Crystal record: W4CoCu (R-3m)

The starting structure is that of NiSi2 (Fm-3m), with Si replaced by W and Ni replaced by equal parts of Co and Cu in one ordered arrangement.

How was it computed?
PBEsol: plane-wave DFT (VASP), gave the structure
PET-OMat-S: machine-learned potential, relaxed for itself

Computing times, on virtual CPUs of a shared Intel Xeon server
Method | k-points | One run
PBEsol (VASP) | 11×11×11 | 2.5 min on 8 CPUs
PET-OMat-S | n/a | under 1 s on 1 CPU
One run is the wall time to compute the 6-atom cell from scratch, at fixed geometry with those k-points, plus any analysis of its bands, orbitals and charges, which differs between methods.

A machine-learned potential finds that this structure, once disturbed, distorts and gains at least 580 meV per atom. The density of states is a broadened average over interpolated bands, and can be 20% or more from the value at the Fermi level itself. The spins were started parallel, and another order may lie lower.

Where are the atoms?
The crystal is trigonal, R-3m (No. 166, hexagonal axes), with a = 4.204 Å, c = 18.438 Å. Its sites are Co 3b (0, 0, 1/2); Cu 3a (0, 0, 0); W 6c (0, 0, 0.3697), 6c (0, 0, 0.1329).

What does the calculation predict?
Property | Method and value
Formation energy (eV/atom) | PBEsol gives 0.923, PET-OMat-S gives 0.884
Spin moment per atom (μB) | PBEsol gives 0.15
Volume per atom (Å³) | PBEsol gives 15.68, PET-OMat-S gives 16.15
Density of states at E_F (states/eV per atom) | PBEsol gives 1.07

It has no band gap in PBEsol, and the states at the Fermi level are mainly W d and Co d.

What is known of its stability?
At 0 K, PET-OMat-S finds it unstable against strain. In PBEsol it is unstable against its elements.